Relaxed structures: Ca5Se4Te

One point defect at a time was put into Ca5Se4Te: Ca vacancy (next to 4 Se and 2 Te); Se interstitial; H interstitial. The perfect cell has 30 atoms. Its lattice was held, and the atoms relaxed.

A neutral Ca vacancy (next to 4 Se and 2 Te) in Ca5Se4Te (I4/m), 30-atom cell, relaxed in r2SCAN:
{"group": "I4/m", "cell": {"a": 9.525, "c": 18.129}, "sites": [["Ca", "4e", 0, 0, 0.3286], ["Ca", "8h", 0.1148, 0.6875, 0.5], ["Ca", "16i", 0.1042, 0.6903, 0.1644], ["Se", "8h", 0.1084, 0.6838, 0], ["Se", "16i", 0.1027, 0.7007, 0.3319], ["Te", "2b", 0, 0, 0.5], ["Te", "4e", 0, 0, 0.1551]]}

A neutral Ca vacancy (next to 4 Se and 2 Te) in Ca5Se4Te (I4/m), 30-atom cell, relaxed in PBEsol:
{"group": "I4/m", "cell": {"a": 9.413, "c": 17.917}, "sites": [["Ca", "4e", 0, 0, 0.3277], ["Ca", "8h", 0.1141, 0.6877, 0.5], ["Ca", "16i", 0.1039, 0.6902, 0.1645], ["Se", "8h", 0.1082, 0.6849, 0], ["Se", "16i", 0.103, 0.701, 0.3319], ["Te", "2b", 0, 0, 0.5], ["Te", "4e", 0, 0, 0.153]]}

A neutral Ca vacancy (next to 4 Se and 2 Te) in Ca5Se4Te (I4/m), 30-atom cell, relaxed in r2SCAN+rVV10:
{"group": "I4/m", "cell": {"a": 9.48, "c": 18.043}, "sites": [["Ca", "4e", 0, 0, 0.3281], ["Ca", "8h", 0.1144, 0.6878, 0.5], ["Ca", "16i", 0.104, 0.6903, 0.1644], ["Se", "8h", 0.108, 0.6848, 0], ["Se", "16i", 0.1028, 0.7009, 0.3318], ["Te", "2b", 0, 0, 0.5], ["Te", "4e", 0, 0, 0.1536]]}

A neutral Se interstitial in Ca5Se4Te (I4/m), 30-atom cell, relaxed in r2SCAN:
31
Lattice="0 9.5246 0 9.5246 0 0 -4.7623 -4.7623 -9.0646" pbc="T T T"
Ca -4.704 -4.655 -8.986
Ca 2.999 -0.968 -8.978
Te 0.054 0.063 -9.005
Ca -2.907 1.05 -9.009
Ca 0.98 3.083 -8.993
Se 3.807 1.982 -8.879
Se -1.214 -3.54 -6.83
Ca 5.93 -1.832 -6.011
Se 2.984 -0.896 -6.013
Ca 0.25 0.402 -6.033
Se -2.853 0.948 -6.013
Ca 3.829 1.884 -6.007
Se 1.026 3.067 -5.972
Te 4.69 4.85 -5.974
Ca 1.702 5.939 -6.007
Ca -1.935 3.554 -5.873
Se -0.676 -1.997 -5.134
Se 3.836 1.964 -3.137
Ca 2.982 -0.975 -3.018
Ca 6.625 1.004 -2.986
Ca 1.02 3.07 -2.988
Ca 4.777 4.871 -2.976
Te 0.07 0.119 -2.941
Se 7.63 3.84 -2.949
Se 1.926 5.798 -2.921
Se 5.754 7.682 -2.913
Ca -1.004 6.569 -2.596
Ca 3.813 1.927 -0.364
Se 6.715 1.056 -0.015
Se 1.009 2.964 -0.019
Se 2.866 8.585 -0.024

A neutral Se interstitial in Ca5Se4Te (I4/m), 30-atom cell, relaxed in PBEsol:
31
Lattice="0 9.4127 0 9.4127 0 0 -4.7063 -4.7063 -8.9583" pbc="T T T"
Ca -4.648 -4.599 -8.883
Ca 2.969 -0.952 -8.868
Te 0.058 0.072 -8.905
Ca -2.872 1.041 -8.902
Ca 0.969 3.054 -8.884
Se 3.76 1.966 -8.768
Se -1.211 -3.512 -6.765
Ca 0.257 0.41 -5.971
Ca 5.866 -1.823 -5.942
Se 2.953 -0.89 -5.94
Se -2.815 0.923 -5.945
Ca 3.789 1.858 -5.939
Se 1.021 3.048 -5.9
Te 4.625 4.792 -5.906
Ca 1.668 5.882 -5.938
Ca -1.918 3.504 -5.788
Se -0.67 -1.955 -5.06
Se 3.786 1.94 -3.113
Ca 2.952 -0.961 -2.982
Ca 6.544 0.982 -2.953
Ca 1.006 3.031 -2.954
Te 0.068 0.105 -2.914
Se 7.532 3.777 -2.901
Ca 4.716 4.81 -2.945
Se 1.901 5.735 -2.888
Se 5.691 7.584 -2.879
Ca -0.994 6.473 -2.56
Ca 3.777 1.917 -0.37
Se 6.639 1.051 -0.014
Se 1.005 2.927 -0.021
Se 2.833 8.495 -0.012

A neutral Se interstitial in Ca5Se4Te (I4/m), 30-atom cell, relaxed in r2SCAN+rVV10:
31
Lattice="0 9.4802 0 9.4802 0 0 -4.7401 -4.7401 -9.0213" pbc="T T T"
Te 0.053 0.062 -8.961
Ca -2.894 1.044 -8.964
Ca -4.683 -4.634 -8.942
Ca 2.985 -0.961 -8.935
Ca 0.976 3.068 -8.948
Se 3.787 1.975 -8.834
Se -1.21 -3.524 -6.8
Ca 5.903 -1.828 -5.982
Se 2.972 -0.893 -5.983
Ca 0.25 0.405 -6.004
Se -2.838 0.939 -5.985
Ca 3.812 1.875 -5.979
Ca 1.692 5.916 -5.98
Se 1.024 3.06 -5.944
Te 4.666 4.827 -5.945
Ca -1.927 3.536 -5.845
Se -0.673 -1.983 -5.108
Se 3.817 1.955 -3.127
Ca 2.97 -0.968 -3.004
Ca 6.594 0.998 -2.974
Ca 1.015 3.056 -2.975
Ca 4.754 4.846 -2.961
Te 0.07 0.118 -2.926
Se 7.593 3.819 -2.934
Se 1.917 5.774 -2.909
Se 5.73 7.644 -2.9
Ca -0.998 6.535 -2.582
Ca 3.797 1.918 -0.366
Se 6.683 1.053 -0.014
Se 1.006 2.948 -0.018
Se 2.851 8.544 -0.021

A neutral H interstitial in Ca5Se4Te (I4/m), 30-atom cell, spin-polarized, relaxed in r2SCAN:
{"group": "I-4", "cell": {"a": 9.525, "c": 18.129}, "sites": [["Ca", "2d", 0, 0.5, 0.75], ["Ca", "4f", 0, 0.5, 0.0834], ["Ca", "8g", 0.1023, 0.1862, 0.5815], ["Ca", "8g", 0.1027, 0.189, 0.9162], ["Ca", "8g", 0.1056, 0.1902, 0.2485], ["H", "2b", 0, 0, 0.5], ["Se", "8g", 0.1018, 0.1984, 0.7494], ["Se", "8g", 0.1034, 0.1998, 0.0827], ["Se", "8g", 0.105, 0.2042, 0.414], ["Te", "2c", 0, 0.5, 0.25], ["Te", "4f", 0, 0.5, 0.5832]]}

A neutral H interstitial in Ca5Se4Te (I4/m), 30-atom cell, spin-polarized, relaxed in PBEsol:
{"group": "I-4", "cell": {"a": 9.413, "c": 17.917}, "sites": [["Ca", "2d", 0, 0.5, 0.75], ["Ca", "4f", 0, 0.5, 0.0833], ["Ca", "8g", 0.1018, 0.1857, 0.5812], ["Ca", "8g", 0.1024, 0.1888, 0.9162], ["Ca", "8g", 0.1053, 0.1899, 0.2484], ["H", "2b", 0, 0, 0.5], ["Se", "8g", 0.1023, 0.1986, 0.7493], ["Se", "8g", 0.1038, 0.2002, 0.0826], ["Se", "8g", 0.1053, 0.2043, 0.414], ["Te", "2c", 0, 0.5, 0.25], ["Te", "4f", 0, 0.5, 0.5833]]}

A neutral H interstitial in Ca5Se4Te (I4/m), 30-atom cell, spin-polarized, relaxed in r2SCAN+rVV10:
{"group": "I-4", "cell": {"a": 9.48, "c": 18.043}, "sites": [["Ca", "2d", 0, 0.5, 0.75], ["Ca", "4f", 0, 0.5, 0.0834], ["Ca", "8g", 0.1022, 0.1863, 0.5816], ["Ca", "8g", 0.1026, 0.189, 0.9162], ["Ca", "8g", 0.1055, 0.1902, 0.2485], ["H", "2b", 0, 0, 0.5], ["Se", "8g", 0.1019, 0.1985, 0.7493], ["Se", "8g", 0.1036, 0.1999, 0.0827], ["Se", "8g", 0.1052, 0.2043, 0.414], ["Te", "2c", 0, 0.5, 0.25], ["Te", "4f", 0, 0.5, 0.5833]]}
